Orthorhombic Ti4PdAu from first principles

Ti4PdAu was derived from Pt2Pd (I4/mmm) by replacing 50% of the Pd by Au in an ordered pattern, then replacing Pt by Ti.

Our DFT code relaxed the cell in r2SCAN, with our DFT code's soft PAW datasets, plane waves to 500 eV, Gaussian smearing of 0.1 eV. A copy was also relaxed with the hybrid HSE06 (our DFT code), PBEsol (our DFT code) and the machine-learned potential SevenNet-0.

Computing times, on virtual CPUs of a shared AMD EPYC server
Method | k-points | One run
r2SCAN (our DFT code) | 9×9×9 | 70 s on 1 CPU
PBEsol (our DFT code) | 9×9×9 | 69 s on 1 CPU
r2SCAN+SOC (our DFT code) | 9×9×9 | 85 s on 2 CPUs
OFR2 (VASP) | 9×9×9 | not given
HSE06 (our DFT code) | 7×7×7 | 51 s on 4 CPUs
SevenNet-0 | n/a | under 1 s on 1 CPU
One run is the wall time to compute the 6-atom cell from scratch, at fixed geometry with those k-points, plus any analysis of its bands, orbitals and charges, which differs between methods.

HSE06 tends to make a metal's bands too wide and its moments too large, so a GGA is often nearer to measurement. The density of states is a broadened average over interpolated bands, and can be 20% or more from the value at the Fermi level itself.

The crystal is orthorhombic (Cmmm). Its primitive cell in JSON:
{"lattice_angstrom": [[1.4735, 1.4735, -5.6852], [1.4734, 1.4734, 5.6852], [2.9506, -2.9506, 0.0]], "species": ["Au", "Pd", "Ti", "Ti", "Ti", "Ti"], "fractional": [[0.0, 0.0, 0.0], [0.5, 0.5, 0.5], [0.6669, 0.3331, 0.0], [0.1676, 0.8324, 0.5], [0.8324, 0.1676, 0.5], [0.3331, 0.6669, 0.0]]}

At 0 K, r2SCAN finds it unstable, with imaginary vibration at the zone centre (down to 43i cm⁻¹).

Property | r2SCAN | HSE06 | PBEsol | SevenNet-0
Formation energy (eV/atom) | −0.420 | −0.439 | −0.413 | −0.472
Volume per atom (Å³) | 16.48 | 16.41 | 16.08 | 16.79
Bulk modulus (GPa) | n/a | 152 | 151 | 139
Density of states at E_F (states/eV per atom) | 0.54 | 0.41 | 0.60 | n/a
Shear modulus (GPa) | n/a | 69 | 55 | 21
Debye temperature from elasticity (K) | n/a | 376 | 336 | 214
Highest phonon at Γ (cm⁻¹) | 309 | 327 | 307 | 262

It has no band gap in r2SCAN, and the states at the Fermi level are mainly Ti d. It has none in HSE06 either.